Computed properties of Ta4Nb3VW4Mo4 (Amm2)

This crystal was built from TaNbWMo (P4mm) by rearranging the Nb and Ta atoms into a pattern of space group Cmmm, then replacing 25% of the Nb by V in an ordered pattern.

VASP relaxed the cell in r2SCAN, with PBE PAW potentials (V_sv, Nb_sv, Mo_sv, Ta_pv, W_sv), a 500 eV cutoff, Gaussian smearing of 0.1 eV. A copy was also relaxed with PBEsol (VASP) and the machine-learned potential PET-MAD-S 1.6.

Computing times, on virtual CPUs of a shared Intel Xeon server
Method | k-points | One run
r2SCAN (VASP) | 5×5×5 | 4.6 min on 8 CPUs
PBEsol (VASP) | 5×5×5 | 2.1 min on 8 CPUs
TM (VASP) | 5×5×5 | 12 min on 6 CPUs
PET-MAD-S 1.6 | n/a | under 1 s on 1 CPU
One run is the wall time to compute the 16-atom cell from scratch, at fixed geometry with those k-points, plus any analysis of its bands, orbitals and charges, which differs between methods.

The density of states is a broadened average over interpolated bands, and can be 20% or more from the value at the Fermi level itself.

Formation energy (eV/atom): r2SCAN gives −0.105, PBEsol gives −0.106, PET-MAD-S 1.6 gives −0.087
Volume per atom (Å³): r2SCAN gives 16.49, PBEsol gives 16.15, PET-MAD-S 1.6 gives 16.59
Bulk modulus (GPa): PET-MAD-S 1.6 gives 172
Density of states within 0.4 eV of E_F (states/eV per atom): r2SCAN gives 0.73, PBEsol gives 0.71

It has no band gap in r2SCAN.

At 0 K, PET-MAD-S 1.6 finds no imaginary vibration in a supercell of 64 atoms. Its r2SCAN energy of mixing from TaNbWMo and TaVWMo in the Cmmm structure is +7 meV/atom.

{"space_group": "Amm2 (No. 38)", "abc_angstrom": [6.415, 6.414, 12.827], "angles": [90, 90, 90], "sites": [["V", "2a", 0, 0, 0.7507], ["Nb", "2b", 0.5, 0, 0.7519], ["Ta", "2a", 0, 0, 0.2504], ["Ta", "2b", 0.5, 0, 0.2503], ["Mo", "8f", 0.2479, 0.2524, 0.3742], ["Ta", "2a", 0, 0, 0.9991], ["Ta", "2b", 0.5, 0, 0.0007], ["Nb", "2a", 0, 0, 0.4997], ["Nb", "2b", 0.5, 0, 0.499], ["W", "8f", 0.2476, 0.2539, 0.1265]]}